Relaxed structures: Mn3Co

In Mn3Co, one Co atom in 8 was replaced by Ni or Rh. All runs used one cell of 32 atoms, in which the atoms and the lattice relaxed.

Mn3Co (P4/mmm), spin-polarized, relaxed in r2SCAN (doubtful):
{"group": "P4/mmm", "cell": {"a": 3.005, "c": 5.794}, "sites": [["Co", "1b", 0, 0, 0.5], ["Mn", "1a", 0, 0, 0], ["Mn", "2h", 0.5, 0.5, 0.2651]]}

Ni substituting for Co in Mn3Co (P4/mmm), 1 in 8, spin-polarized, relaxed in PBEsol (doubtful):
{"group": "I4/mmm", "cell": {"a": 7.879, "c": 11.375}, "sites": [["Co", "2b", 0, 0, 0.5], ["Co", "4c", 0, 0.5, 0], ["Co", "8h", 0.2491, 0.2491, 0], ["Mn", "4d", 0, 0.5, 0.25], ["Mn", "4e", 0, 0, 0.2497], ["Mn", "8f", 0.25, 0.25, 0.25], ["Mn", "16n", 0, 0.2498, 0.375], ["Mn", "16n", 0, 0.2515, 0.1263], ["Ni", "2a", 0, 0, 0]]}

Ni substituting for Co in Mn3Co (P4/mmm), 1 in 8, spin-polarized, relaxed in r2SCAN+rVV10 (doubtful):
{"group": "I4/mmm", "cell": {"a": 8.292, "c": 12.901}, "sites": [["Co", "2b", 0, 0, 0.5], ["Co", "4c", 0, 0.5, 0], ["Co", "8h", 0.2491, 0.2491, 0], ["Mn", "4d", 0, 0.5, 0.25], ["Mn", "4e", 0, 0, 0.2496], ["Mn", "8f", 0.25, 0.25, 0.25], ["Mn", "16n", 0, 0.25, 0.1083], ["Mn", "16n", 0, 0.2512, 0.3938], ["Ni", "2a", 0, 0, 0]]}

Rh substituting for Co in Mn3Co (P4/mmm), 1 in 8, spin-polarized, relaxed in PBEsol (doubtful):
{"group": "I4/mmm", "cell": {"a": 7.936, "c": 11.345}, "sites": [["Co", "2b", 0, 0, 0.5], ["Co", "4c", 0, 0.5, 0], ["Co", "8h", 0.2497, 0.2497, 0.5], ["Mn", "4d", 0, 0.5, 0.25], ["Mn", "4e", 0, 0, 0.2491], ["Mn", "8f", 0.25, 0.25, 0.25], ["Mn", "16n", 0, 0.2486, 0.3751], ["Mn", "16n", 0, 0.2562, 0.1277], ["Rh", "2a", 0, 0, 0]]}

Rh substituting for Co in Mn3Co (P4/mmm), 1 in 8, spin-polarized, relaxed in r2SCAN+rVV10 (doubtful):
{"group": "I4/mmm", "cell": {"a": 8.401, "c": 12.74}, "sites": [["Co", "2b", 0, 0, 0.5], ["Co", "4c", 0, 0.5, 0], ["Co", "8h", 0.2499, 0.2499, 0.5], ["Mn", "4d", 0, 0.5, 0.25], ["Mn", "4e", 0, 0, 0.248], ["Mn", "8f", 0.25, 0.25, 0.25], ["Mn", "16n", 0, 0.2502, 0.393], ["Mn", "16n", 0, 0.2574, 0.1088], ["Rh", "2a", 0, 0, 0]]}
